Trigonal Co2Cu3Al2 from first principles

The starting structure is that of Cu (Fm-3m), with 2/7 of the Cu replaced by Al and 2/7 of the Cu replaced by Co in one ordered arrangement.

Method
PBEsol: plane-wave DFT (VASP), gave the structure
PET-OMat-S: machine-learned potential, relaxed for itself

Computing times, on virtual CPUs of a shared server
Method | k-points | One run
PBEsol (VASP) | 16×16×16 | 6.3 min on 16 CPUs
PET-OMat-S | n/a | under 1 s on 1 CPU
One run is the wall time to compute the 7-atom cell from scratch, at fixed geometry with those k-points, plus any analysis of its bands, orbitals and charges, which differs between methods.

The density of states is a broadened average over interpolated bands, and can be 20% or more from the value at the Fermi level itself. The spins were started parallel, and another order may lie lower.

Structure
{"space_group": "R3m (No. 160, hexagonal axes)", "abc_angstrom": [2.61, 2.61, 42.68], "angles": [90, 90, 120], "sites": [["Al", "3a", 0, 0, 0.8605], ["Al", "3a", 0, 0, 0.4278], ["Co", "3a", 0, 0, 0.9985], ["Co", "3a", 0, 0, 0.5717], ["Cu", "3a", 0, 0, 0.2851], ["Cu", "3a", 0, 0, 0.144], ["Cu", "3a", 0, 0, 0.7124]]}

Stability
At 0 K, PET-OMat-S finds no imaginary vibration at the zone centre. In PBEsol it is unstable against its elements.

Properties
Property | PBEsol | PET-OMat-S
Formation energy (eV/atom) | 0.039 | 0.023
Spin moment per atom (μB) | 0.37 | n/a
Volume per atom (Å³) | 11.99 | 12.40
Bulk modulus (GPa) | n/a | 133
Density of states at E_F (states/eV per atom) | 0.75 | n/a

It has no band gap in PBEsol, and the states at the Fermi level are mainly Co d. The force field EAM disagrees on the bulk modulus, giving 84 GPa.